Relaxed structures: AgGaO2

Films of AgGaO2 with (11-20) faces were cut to different thicknesses. Each has the bulk's composition, and bare surfaces. The in-plane lattice was held at the bulk's, and all atoms relaxed.

The (11-20) surface of AgGaO2 (R-3m), 4.5 Å film, relaxed in r2SCAN (VASP):
12
Lattice="6.447 0.0088 0 -1.3947 4.9898 0 0 0 15.9879" pbc="T T F"
O 3.757 1.738 6.47
Ag -0.697 2.495 6.505
O 1.296 3.261 6.47
Ga 3.224 0.004 6.645
Ag 0 0 7.994
O 1.941 0.655 7.994
Ga 2.526 2.499 7.994
O 3.112 4.343 7.994
Ga 3.224 0.004 9.343
O 3.757 1.738 9.518
Ag -0.697 2.495 9.483
O 1.296 3.261 9.518

The (11-20) surface of AgGaO2 (R-3m), 4.5 Å film, relaxed in PBEsol (VASP):
12
Lattice="6.4085 0 0 -1.3931 4.9842 0 0 0 15.9879" pbc="T T F"
O 3.737 1.733 6.464
Ag -0.697 2.492 6.538
O 1.278 3.251 6.464
Ga 3.204 0 6.643
Ag 0 0 7.994
O 1.919 0.651 7.994
Ga 2.508 2.492 7.994
O 3.096 4.333 7.994
Ga 3.204 0 9.345
O 3.737 1.733 9.524
Ag -0.697 2.492 9.45
O 1.278 3.251 9.524

The (11-20) surface of AgGaO2 (R-3m), 6.0 Å film, relaxed in r2SCAN (VASP):
16
Lattice="6.447 0.0088 0 -1.3947 4.9898 0 0 0 17.4819" pbc="T T F"
O 3.766 1.72 6.417
O 1.287 3.278 6.417
Ag -0.697 2.495 6.474
Ga 3.224 0.004 6.791
Ga 2.526 2.499 7.726
Ag 0 0 8.008
O 1.958 0.675 8.043
O 3.095 4.323 8.043
O 3.792 1.828 9.439
O 1.26 3.17 9.439
Ag -0.697 2.495 9.473
Ga 3.224 0.004 9.756
Ga 2.526 2.499 10.691
Ag 0 0 11.008
O 1.984 0.783 11.065
O 3.068 4.215 11.065

The (11-20) surface of AgGaO2 (R-3m), 6.0 Å film, relaxed in PBEsol (VASP):
16
Lattice="6.4085 0 0 -1.3931 4.9842 0 0 0 17.4819" pbc="T T F"
O 3.748 1.714 6.41
O 1.268 3.27 6.41
Ag -0.697 2.492 6.516
Ga 3.204 0 6.792
Ga 2.508 2.492 7.719
Ag 0 0 8.022
O 1.938 0.672 8.044
O 3.078 4.312 8.044
O 3.774 1.82 9.438
O 1.241 3.164 9.438
Ag -0.697 2.492 9.46
Ga 3.204 0 9.763
Ga 2.508 2.492 10.69
Ag 0 0 10.965
O 1.964 0.778 11.072
O 3.051 4.206 11.072

The (11-20) surface of AgGaO2 (R-3m), 7.5 Å film, relaxed in r2SCAN (VASP):
20
Lattice="6.447 0.0088 0 -1.3947 4.9898 0 0 0 18.9759" pbc="T T F"
O 3.754 1.746 6.454
Ag -0.697 2.495 6.495
O 1.298 3.252 6.454
Ga 3.224 0.004 6.69
Ga 2.526 2.499 7.893
Ag 0 0 7.995
O 1.973 0.617 8.014
O 3.08 4.381 8.014
Ga 3.224 0.004 9.488
O 3.718 1.906 9.488
Ag -0.697 2.495 9.488
O 1.334 3.093 9.488
Ag 0 0 10.981
O 1.973 0.617 10.961
O 3.08 4.381 10.961
Ga 2.526 2.499 11.082
Ga 3.224 0.004 12.286
O 3.754 1.746 12.522
Ag -0.697 2.495 12.481
O 1.298 3.252 12.522

The (11-20) surface of AgGaO2 (R-3m), 7.5 Å film, relaxed in PBEsol (VASP):
20
Lattice="6.4085 0 0 -1.3931 4.9842 0 0 0 18.9759" pbc="T T F"
O 3.735 1.742 6.449
O 1.281 3.242 6.449
Ag -0.697 2.492 6.545
Ga 3.204 0 6.688
Ga 2.508 2.492 7.889
Ag 0 0 8.014
O 1.952 0.613 8.013
O 3.064 4.371 8.013
Ga 3.204 0 9.488
O 3.7 1.899 9.488
Ag -0.697 2.492 9.488
O 1.315 3.085 9.488
Ag 0 0 10.962
O 1.952 0.613 10.962
O 3.064 4.371 10.962
Ga 2.508 2.492 11.087
Ga 3.204 0 12.288
Ag -0.697 2.492 12.431
O 3.735 1.742 12.527
O 1.281 3.242 12.527

The (11-20) surface of AgGaO2 (R-3m), 9.0 Å film, relaxed in r2SCAN (VASP):
24
Lattice="6.447 0.0088 0 -1.3947 4.9898 0 0 0 20.4698" pbc="T T F"
O 3.753 1.74 6.442
O 1.3 3.258 6.442
Ag -0.697 2.495 6.486
Ga 3.224 0.004 6.727
Ga 2.526 2.499 7.84
Ag 0 0 8.012
O 1.972 0.62 8.038
O 3.08 4.379 8.038
O 3.728 1.913 9.445
O 1.324 3.086 9.445
Ag -0.697 2.495 9.463
Ga 3.224 0.004 9.576
Ga 2.526 2.499 10.894
Ag 0 0 11.007
O 2.022 0.591 11.025
O 3.031 4.408 11.025
O 3.778 1.884 12.432
O 1.275 3.115 12.432
Ag -0.697 2.495 12.458
Ga 3.224 0.004 12.63
Ga 2.526 2.499 13.743
Ag 0 0 13.984
O 1.997 0.763 14.028
O 3.055 4.235 14.028

The (11-20) surface of AgGaO2 (R-3m), 9.0 Å film, relaxed in PBEsol (VASP):
24
Lattice="6.4085 0 0 -1.3931 4.9842 0 0 0 20.4698" pbc="T T F"
O 3.734 1.735 6.435
O 1.282 3.249 6.435
Ag -0.697 2.492 6.536
Ga 3.204 0 6.726
Ga 2.508 2.492 7.835
Ag 0 0 8.037
O 1.952 0.615 8.038
O 3.063 4.369 8.038
O 3.711 1.907 9.444
O 1.304 3.078 9.444
Ag -0.697 2.492 9.469
Ga 3.204 0 9.578
Ga 2.508 2.492 10.892
Ag 0 0 11.001
O 2.001 0.586 11.026
O 3.014 4.399 11.026
O 3.76 1.877 12.432
Ag -0.697 2.492 12.433
O 1.255 3.108 12.432
Ga 3.204 0 12.635
Ga 2.508 2.492 13.744
Ag 0 0 13.933
O 1.978 0.757 14.035
O 3.037 4.228 14.035
